Relaxed structures: ZrAl5C6

Shear strain was applied to ZrAl5C6 between [010] and [001]. The strain is the decrease of the right angle between them, in hundredths of a radian. Indices refer to the conventional cell of the ordered crystal (C2/m). On the cubic axes of the simpler crystal in which Zr and Al aren't told apart, [001] is of the type <110> and [010] is of the type <100>. Only the atoms relaxed in the strained cells.

ZrAl5C6 (C2/m), +1.5% shear strain between [010] and [001], relaxed in r2SCAN (VASP):
{"group": "P-1", "cell": {"a": 4.414, "b": 5.275, "c": 6.144, "alpha": 106.34, "beta": 90.86, "gamma": 114.46}, "sites": [["Al", "1a", 0, 0, 0], ["Al", "2i", 0.3352, 0.6733, 0.164], ["Al", "2i", 0.3374, 0.6715, 0.6733], ["C", "1d", 0.5, 0, 0], ["C", "1f", 0.5, 0, 0.5], ["C", "2i", 0.1707, 0.344, 0.3252], ["C", "2i", 0.1742, 0.3459, 0.8461], ["Zr", "1b", 0, 0, 0.5]]}

ZrAl5C6 (C2/m), +1.5% shear strain between [010] and [001], relaxed in PBE (VASP):
{"group": "P-1", "cell": {"a": 4.436, "b": 5.299, "c": 6.175, "alpha": 106.36, "beta": 90.86, "gamma": 114.47}, "sites": [["Al", "1a", 0, 0, 0], ["Al", "2i", 0.3352, 0.6731, 0.1644], ["Al", "2i", 0.3371, 0.6712, 0.6724], ["C", "1d", 0.5, 0, 0], ["C", "1f", 0.5, 0, 0.5], ["C", "2i", 0.1707, 0.344, 0.3254], ["C", "2i", 0.1742, 0.3459, 0.8458], ["Zr", "1b", 0, 0, 0.5]]}

ZrAl5C6 (C2/m), +3% shear strain between [010] and [001], relaxed in r2SCAN (VASP):
{"group": "P-1", "cell": {"a": 4.415, "b": 5.266, "c": 6.145, "alpha": 105.99, "beta": 91.72, "gamma": 114.24}, "sites": [["Al", "1a", 0, 0, 0], ["Al", "2i", 0.3336, 0.6731, 0.164], ["Al", "2i", 0.3389, 0.6713, 0.673], ["C", "1d", 0.5, 0, 0], ["C", "1f", 0.5, 0, 0.5], ["C", "2i", 0.1694, 0.3441, 0.3252], ["C", "2i", 0.1755, 0.346, 0.8462], ["Zr", "1b", 0, 0, 0.5]]}

ZrAl5C6 (C2/m), +3% shear strain between [010] and [001], relaxed in PBE (VASP):
{"group": "P-1", "cell": {"a": 4.436, "b": 5.289, "c": 6.176, "alpha": 106.02, "beta": 91.72, "gamma": 114.25}, "sites": [["Al", "1a", 0, 0, 0], ["Al", "2i", 0.3337, 0.6729, 0.1645], ["Al", "2i", 0.3385, 0.671, 0.6722], ["C", "1d", 0.5, 0, 0], ["C", "1f", 0.5, 0, 0.5], ["C", "2i", 0.1696, 0.3441, 0.3254], ["C", "2i", 0.1754, 0.3461, 0.8459], ["Zr", "1b", 0, 0, 0.5]]}

ZrAl5C6 (C2/m), +4.5% shear strain between [010] and [001], relaxed in r2SCAN (VASP):
{"group": "P-1", "cell": {"a": 4.415, "b": 5.257, "c": 6.146, "alpha": 105.65, "beta": 92.58, "gamma": 114.01}, "sites": [["Al", "1a", 0, 0, 0], ["Al", "2i", 0.3319, 0.6727, 0.164], ["Al", "2i", 0.3403, 0.6709, 0.6727], ["C", "1d", 0.5, 0, 0], ["C", "1f", 0.5, 0, 0.5], ["C", "2i", 0.1683, 0.3442, 0.3251], ["C", "2i", 0.1768, 0.3463, 0.8464], ["Zr", "1b", 0, 0, 0.5]]}

ZrAl5C6 (C2/m), +4.5% shear strain between [010] and [001], relaxed in PBE (VASP):
{"group": "P-1", "cell": {"a": 4.437, "b": 5.28, "c": 6.177, "alpha": 105.67, "beta": 92.58, "gamma": 114.03}, "sites": [["Al", "1a", 0, 0, 0], ["Al", "2i", 0.3321, 0.6725, 0.1645], ["Al", "2i", 0.3398, 0.6706, 0.672], ["C", "1d", 0.5, 0, 0], ["C", "1f", 0.5, 0, 0.5], ["C", "2i", 0.1685, 0.3441, 0.3253], ["C", "2i", 0.1766, 0.3463, 0.8461], ["Zr", "1b", 0, 0, 0.5]]}
